HfSiC2 (Pmn21)

This crystal was derived from TiSiC2 (Pmn21; itself made from SiC by substitution) by replacing Ti by Hf.

Structure relaxed by r2SCAN in the program VASP. Relaxed separately: PBEsol (Quantum ESPRESSO) and the machine-learned potential PET-MAD-S 1.6.

Computing times, on virtual CPUs of a shared Intel Xeon server
Method | k-points | One run
r2SCAN (VASP) | 12×6×9 | not given
r2SCAN (GPAW) | 12×6×9 | 3.5 min on 8 CPUs
PBEsol (Quantum ESPRESSO) | 12×6×9 | not given
mBEEF (VASP) | 12×6×9 | not given
HSEsol (VASP) | 7×3×5 | not given
HSE06 (VASP) | 12×6×10 | not given
PET-MAD-S 1.6 | n/a | under 1 s on 1 CPU
One run is the wall time to compute the 8-atom cell from scratch, at fixed geometry with those k-points, plus any analysis of its bands, orbitals and charges, which differs between methods. HSE06 (VASP) takes its exact exchange from every second k-point along each axis.

The cell's proportions changed by 58% as it relaxed. The formation energy's elemental references include diamond-cubic C. The density of states is a broadened average over interpolated bands, and can be 20% or more from the value at the Fermi level itself.

The crystal is orthorhombic (Pmn21). Its primitive cell in JSON:
{"lattice_angstrom": [[3.2898, 0.0, 0.0], [0.0, 7.9554, 0.0], [0.0, 0.0, 3.4881]], "species": ["C", "C", "C", "C", "Si", "Si", "Hf", "Hf"], "fractional": [[0.0, 0.9074, 0.0074], [0.5, 0.0926, 0.5074], [0.0, 0.3512, 0.1147], [0.5, 0.6488, 0.6147], [0.5, 0.8874, 0.7445], [0.0, 0.1126, 0.2445], [0.0, 0.6392, 0.1334], [0.5, 0.3608, 0.6334]]}

Property | Method and value
Formation energy (eV/atom) | r2SCAN gives −0.343, PBEsol gives −0.248, PET-MAD-S 1.6 gives −0.335
Volume per atom (Å³) | r2SCAN gives 11.41, PBEsol gives 11.22, PET-MAD-S 1.6 gives 11.48
Bulk modulus (GPa) | PET-MAD-S 1.6 gives 207
Density of states at E_F (states/eV per atom) | r2SCAN gives 0.14, PBEsol gives 0.17

It has no band gap in r2SCAN, and the states at the Fermi level are mainly C p and Hf d. It has none in HSE06 either. In GPAW, r2SCAN gives a formation energy of −0.301 eV/atom.

At 0 K, PET-MAD-S 1.6 finds no imaginary vibration in a supercell of 64 atoms.